Relaxed structures: CeTe3

Sheets with different numbers of (010) layers were taken from layered CeTe3, stacked as in the bulk. Each sheet stands free in vacuum, and its atoms and in-plane lattice relaxed.

CeTe3 (Cmcm), spin-polarized, relaxed in PBE+D3(BJ) (VASP):
{"group": "Cmcm", "cell": {"a": 4.362, "b": 25.027, "c": 4.371}, "sites": [["Ce", "4c", 0, 0.1671, 0.75], ["Te", "4c", 0, 0.0696, 0.25], ["Te", "4c", 0, 0.2968, 0.75], ["Te", "4c", 0, 0.4301, 0.25]]}

A sheet of CeTe3 (Cmcm), 1 layer, spin-polarized, relaxed in PBE+D3(BJ) (VASP):
8
Lattice="4.367 0 0 0 4.3671 0 0 0 22.0121" pbc="T T F"
Te 4.021 1.092 6.478
Te 1.838 3.275 6.478
Ce 4.021 3.275 8.929
Te 1.838 1.092 9.83
Te 4.021 3.275 12.182
Ce 1.838 1.092 13.083
Te 4.021 1.092 15.534
Te 1.838 3.275 15.534

A sheet of CeTe3 (Cmcm), 2 layers, spin-polarized, relaxed in PBE+D3(BJ) (VASP):
16
Lattice="4.364 0 0 0 4.3703 0 0 0 34.4957" pbc="T T F"
Te 4.019 1.093 6.452
Te 1.837 3.278 6.451
Ce 4.019 3.278 8.909
Te 1.837 1.093 9.812
Te 4.019 3.278 12.158
Ce 1.837 1.093 13.068
Te 4.019 1.093 15.504
Te 1.837 3.278 15.51
Te 1.837 1.093 18.986
Te 4.019 3.278 18.992
Ce 1.837 3.278 21.428
Te 4.019 1.093 22.337
Te 1.837 3.278 24.684
Ce 4.019 1.093 25.587
Te 1.837 1.093 28.045
Te 4.019 3.278 28.044
